Relaxed structures: HfTaSi

Films of HfTaSi with (010) faces were cut to different thicknesses. Each has the bulk's composition, and bare surfaces. Indices refer to the conventional cell of the ordered crystal (Ima2). On the tetragonal axes of the simpler crystal in which Hf and Ta aren't told apart, (010) is of the type {100}. The in-plane lattice was held at the bulk's, and all atoms relaxed.

The (010) surface of HfTaSi (Ima2), 6.3 Å film, relaxed in PBEsol (Quantum ESPRESSO):
12
Lattice="6.2905 0 0 0 5.1075 0 0 0 18.2016" pbc="T T F"
Hf 5.639 1.277 6.617
Ta 3.7 3.831 6.881
Si 1.595 0.046 7.392
Si 1.595 2.508 7.392
Ta 3.748 1.277 8.58
Hf 5.74 3.831 8.608
Ta 0.603 1.277 9.621
Hf 2.595 3.831 9.594
Si 4.74 0.046 10.81
Si 4.74 2.508 10.81
Ta 0.555 3.831 11.321
Hf 2.494 1.277 11.585

The (010) surface of HfTaSi (Ima2), 9.5 Å film, relaxed in PBEsol (Quantum ESPRESSO):
18
Lattice="6.2905 0 0 0 5.1075 0 0 0 21.3521" pbc="T T F"
Hf 5.638 1.277 6.638
Ta 3.693 3.831 6.886
Si 1.594 0.047 7.394
Si 1.594 2.506 7.394
Ta 3.671 1.277 8.541
Hf 5.788 3.831 8.524
Ta 0.615 1.277 9.606
Hf 2.528 3.831 9.637
Si 4.758 0 10.676
Si 4.758 2.554 10.676
Hf 2.528 1.277 11.715
Ta 0.615 3.831 11.746
Hf 5.788 1.277 12.828
Ta 3.671 3.831 12.811
Si 1.594 2.601 13.958
Si 1.594 5.06 13.958
Ta 3.693 1.277 14.467
Hf 5.638 3.831 14.715

The (010) surface of HfTaSi (Ima2), 12.6 Å film, relaxed in PBEsol (Quantum ESPRESSO):
24
Lattice="6.2905 0 0 0 5.1075 0 0 0 24.5027" pbc="T T F"
Hf 5.626 1.277 6.635
Ta 3.679 3.831 6.881
Si 1.587 0.053 7.403
Si 1.587 2.5 7.403
Ta 3.657 1.277 8.542
Hf 5.788 3.831 8.513
Ta 0.608 1.277 9.627
Hf 2.535 3.831 9.644
Si 4.757 2.555 10.663
Si 4.757 5.107 10.663
Hf 2.573 1.277 11.669
Ta 0.589 3.831 11.709
Hf 5.719 1.277 12.834
Ta 3.734 3.831 12.794
Si 1.612 2.555 13.839
Si 1.612 5.107 13.839
Ta 3.754 1.277 14.876
Hf 5.681 3.831 14.859
Ta 0.512 1.277 15.961
Hf 2.643 3.831 15.99
Si 4.732 0.053 17.1
Si 4.732 2.5 17.1
Ta 0.533 3.831 17.622
Hf 2.481 1.277 17.868
